Relaxed structures: RuNiCu

In RuNiCu, one Ru atom in 9 was replaced by Ag or Ir. All runs used one cell of 27 atoms, in which the atoms and the lattice relaxed.

RuNiCu (P3m1), relaxed in HSE06:
{"group": "P3m1", "cell": {"a": 2.591, "c": 6.253}, "sites": [["Cu", "1a", 0, 0, 0.0099], ["Ni", "1c", "2/3", "1/3", 0.338], ["Ru", "1b", "1/3", "2/3", 0.6521]]}

RuNiCu (P3m1), relaxed in HISS:
{"group": "P3m1", "cell": {"a": 2.58, "c": 6.241}, "sites": [["Cu", "1a", 0, 0, 0.9899], ["Ni", "1c", "2/3", "1/3", 0.661], ["Ru", "1b", "1/3", "2/3", 0.349]]}

Ag substituting for Ru in RuNiCu (P3m1), 1 in 9, relaxed in r2SCAN:
{"group": "R3m", "cell": {"a": 7.805, "c": 18.668}, "sites": [["Ag", "3a", 0, 0, 0.9945], ["Cu", "9b", 0.102, 0.551, 0.5515], ["Cu", "9b", 0.1102, 0.5551, 0.2198], ["Cu", "9b", 0.1108, 0.2217, 0.2184], ["Ni", "9b", 0.2205, 0.1103, 0.7793], ["Ni", "9b", 0.2206, 0.1103, 0.1107], ["Ni", "9b", 0.2217, 0.4434, 0.1113], ["Ru", "3a", 0, 0, 0.3355], ["Ru", "3a", 0, 0, 0.6711], ["Ru", "18c", 0.0001, 0.3407, 0.0043]]}

Ag substituting for Ru in RuNiCu (P3m1), 1 in 9, relaxed in PBEsol:
{"group": "R3m", "cell": {"a": 7.769, "c": 18.608}, "sites": [["Ag", "3a", 0, 0, 0.6622], ["Cu", "9b", 0.1033, 0.5517, 0.2185], ["Cu", "9b", 0.1104, 0.5552, 0.8866], ["Cu", "9b", 0.1108, 0.2217, 0.8853], ["Ni", "9b", 0.2207, 0.1103, 0.4459], ["Ni", "9b", 0.2215, 0.1107, 0.7776], ["Ni", "9b", 0.2217, 0.4433, 0.778], ["Ru", "3a", 0, 0, 0.0021], ["Ru", "3a", 0, 0, 0.3372], ["Ru", "18c", 0, 0.3401, 0.6705]]}

Ag substituting for Ru in RuNiCu (P3m1), 1 in 9, relaxed in HSE06:
{"group": "R3m", "cell": {"a": 7.821, "c": 18.756}, "sites": [["Ag", "3a", 0, 0, 0.6585], ["Cu", "9b", 0.0989, 0.5494, 0.2177], ["Cu", "9b", 0.1103, 0.5551, 0.8873], ["Cu", "9b", 0.111, 0.5555, 0.5513], ["Ni", "9b", 0.2174, 0.1087, 0.7753], ["Ni", "9b", 0.2211, 0.1106, 0.4453], ["Ni", "9b", 0.2218, 0.1109, 0.11], ["Ru", "3a", 0, 0, 0.0014], ["Ru", "3a", 0, 0, 0.3406], ["Ru", "18c", 0.0007, 0.3429, 0.6732]]}

Ag substituting for Ru in RuNiCu (P3m1), 1 in 9, relaxed in HISS:
{"group": "R3m", "cell": {"a": 7.795, "c": 18.724}, "sites": [["Ag", "3a", 0, 0, 0.6575], ["Cu", "9b", 0.0974, 0.5487, 0.2176], ["Cu", "9b", 0.1102, 0.5551, 0.5505], ["Cu", "9b", 0.1104, 0.5552, 0.8879], ["Ni", "9b", 0.2169, 0.1085, 0.7745], ["Ni", "9b", 0.2204, 0.1102, 0.1098], ["Ni", "9b", 0.2206, 0.1103, 0.4456], ["Ru", "3a", 0, 0, 0.3413], ["Ru", "3a", 0, 0, 0.9989], ["Ru", "18c", 0.0016, 0.3438, 0.6741]]}

Ir substituting for Ru in RuNiCu (P3m1), 1 in 9, relaxed in r2SCAN:
{"group": "R3m", "cell": {"a": 7.785, "c": 18.637}, "sites": [["Cu", "9b", 0.1098, 0.5549, 0.2188], ["Cu", "9b", 0.1109, 0.2218, 0.2191], ["Cu", "9b", 0.1109, 0.2218, 0.8855], ["Ir", "3a", 0, 0, 0.668], ["Ni", "9b", 0.2218, 0.1109, 0.1113], ["Ni", "9b", 0.222, 0.4441, 0.4443], ["Ni", "9b", 0.2221, 0.4442, 0.1111], ["Ru", "3a", 0, 0, 0.0036], ["Ru", "3a", 0, 0, 0.3371], ["Ru", "18c", 0, 0.3351, 0.6701]]}

Ir substituting for Ru in RuNiCu (P3m1), 1 in 9, relaxed in PBEsol:
{"group": "R3m", "cell": {"a": 7.75, "c": 18.583}, "sites": [["Cu", "9b", 0.11, 0.555, 0.2191], ["Cu", "9b", 0.1109, 0.2218, 0.2193], ["Cu", "9b", 0.1109, 0.2219, 0.8858], ["Ir", "3a", 0, 0, 0.668], ["Ni", "9b", 0.2218, 0.1109, 0.1113], ["Ni", "9b", 0.222, 0.444, 0.4444], ["Ni", "9b", 0.2222, 0.4443, 0.1112], ["Ru", "3a", 0, 0, 0.0032], ["Ru", "3a", 0, 0, 0.3367], ["Ru", "18c", 0, 0.335, 0.6698]]}

Ir substituting for Ru in RuNiCu (P3m1), 1 in 9, relaxed in HSE06:
{"group": "R3m", "cell": {"a": 7.788, "c": 18.74}, "sites": [["Cu", "9b", 0.1098, 0.5549, 0.5519], ["Cu", "9b", 0.1108, 0.2217, 0.219], ["Cu", "9b", 0.111, 0.222, 0.5525], ["Ir", "3a", 0, 0, 0.0015], ["Ni", "9b", 0.2218, 0.1109, 0.1095], ["Ni", "9b", 0.2218, 0.4437, 0.4427], ["Ni", "9b", 0.2219, 0.1109, 0.4434], ["Ru", "3a", 0, 0, 0.3392], ["Ru", "3a", 0, 0, 0.672], ["Ru", "18c", 0, 0.3355, 0.0051]]}

Ir substituting for Ru in RuNiCu (P3m1), 1 in 9, relaxed in HISS:
{"group": "R3m", "cell": {"a": 7.757, "c": 18.709}, "sites": [["Cu", "9b", 0.1095, 0.5548, 0.5515], ["Cu", "9b", 0.1107, 0.2214, 0.2192], ["Cu", "9b", 0.111, 0.2221, 0.5525], ["Ir", "3a", 0, 0, 0.0007], ["Ni", "9b", 0.2211, 0.1106, 0.1091], ["Ni", "9b", 0.2215, 0.443, 0.4421], ["Ni", "9b", 0.222, 0.111, 0.4433], ["Ru", "3a", 0, 0, 0.3407], ["Ru", "3a", 0, 0, 0.6726], ["Ru", "18c", 0.0001, 0.3356, 0.0055]]}
